Relaxed structures: InS

One point defect at a time was put into a sheet of InS: S vacancy; In vacancy. The perfect cell has 36 atoms. Its lattice was held, and the atoms relaxed.

A neutral S vacancy in a sheet of InS, 36-atom cell, relaxed in PBEsol:
35
Lattice="11.5321 0 0 -5.766 9.987 0 0 0 18.1384" pbc="T T F"
S 0 8.877 6.446
S 3.752 2.201 6.536
S 7.78 2.201 6.536
S -1.86 5.478 6.536
S 1.86 5.478 6.536
S 5.766 5.548 6.457
S -3.874 8.966 6.536
S 3.874 8.966 6.536
In 5.766 1.103 7.646
In -1.916 7.771 7.646
In 1.916 7.771 7.646
In 1.672 1.254 7.69
In 9.86 1.254 7.69
In 0 4.15 7.69
In 3.85 4.442 7.668
In 7.682 4.442 7.668
In 5.766 7.761 7.668
In 5.766 1.106 10.425
In 3.861 4.449 10.442
In 7.671 4.449 10.442
In 5.766 7.748 10.442
In -1.919 7.769 10.425
In 1.919 7.769 10.425
In 1.867 1.142 10.498
In 9.665 1.142 10.498
In 0 4.375 10.498
S 3.849 2.221 11.616
S 7.683 2.221 11.616
S -1.926 5.552 11.616
S 1.926 5.552 11.616
S -3.843 8.872 11.616
S 0 8.877 11.617
S 3.843 8.872 11.616
S 5.766 5.548 11.662
S 0 2.219 11.803

A neutral In vacancy in a sheet of InS, 36-atom cell, spin-polarized, relaxed in PBEsol:
35
Lattice="11.5321 0 0 -5.766 9.987 0 0 0 18.1384" pbc="T T F"
S 7.688 2.242 6.48
S -1.942 5.537 6.48
S 5.786 5.537 6.48
S 1.922 5.557 6.504
S 0.008 8.873 6.504
S 3.836 8.873 6.504
S 0.263 2.067 7.162
S 3.581 2.067 7.162
S -3.844 9.181 7.162
In 5.815 1.087 7.721
In 9.561 1.087 7.721
In 7.688 4.439 7.713
In -0.004 4.492 7.721
In 3.848 4.492 7.721
In -1.878 7.737 7.721
In 5.722 7.737 7.721
In 1.922 7.768 7.717
In 1.922 1.11 9.109
In 5.815 1.087 10.497
In 9.561 1.087 10.497
In 7.688 4.439 10.505
In -0.004 4.492 10.497
In 3.848 4.492 10.497
In -1.878 7.737 10.497
In 5.722 7.737 10.497
In 1.922 7.768 10.501
S 0.263 2.067 11.056
S 3.581 2.067 11.056
S -3.844 9.181 11.056
S 7.688 2.242 11.738
S -1.942 5.537 11.738
S 5.786 5.537 11.738
S 1.922 5.557 11.713
S 0.008 8.873 11.713
S 3.836 8.873 11.713
